Relaxed structures: Rb2Sb2SSe3

In Rb2Sb2SSe3, every S atom was replaced by O or Te. Each began in the structure of Rb2Sb2SSe3, and the atoms and the lattice relaxed within its symmetry.

Rb2Sb2SSe3 (P1), relaxed in PBEsol (VASP):
8
Lattice="6.6478 0.0502 0.0306 -0.6053 6.8053 -0.0201 -2.3149 -2.7347 6.1338" pbc="T T T"
Sb 3.479 2.926 0.014
Rb 6.035 6.832 0.028
S 3.321 0.508 0.244
Se 3.767 3.024 2.865
Sb 3.57 0.459 3.018
Rb 0.437 3.401 3.15
Se 1.042 0.015 3.271
Se 3.701 0.646 5.882

Rb2Sb2OSe3 (P1), relaxed in PBEsol (VASP):
8
Lattice="6.6282 -0.712 0.3182 -1.3603 6.6601 0.4914 -1.7526 -1.8917 5.8163" pbc="T T T"
Rb -0.955 6.477 0.508
O 2.835 0.811 0.935
Sb 3.468 0.481 2.883
Se 3.393 3.063 3.183
Rb 0.034 2.967 3.318
Se 1.106 -0.309 3.53
Se 4.178 0.433 5.973
Sb 1.638 0.72 6.12

Rb2Sb2TeSe3 (P1), relaxed in PBEsol (VASP):
8
Lattice="7.0798 0.0103 -0.0975 -0.6883 6.6462 0.1108 -2.5639 -2.5483 6.3542" pbc="T T T"
Te 3.559 0.093 0.233
Se 3.888 3.063 2.878
Rb 0.365 3.354 3.107
Sb 3.695 0.516 3.259
Se 1.164 0.08 3.454
Rb 4.53 -2.462 6.141
Se 3.705 0.822 6.147
Sb 1.191 0.35 6.341
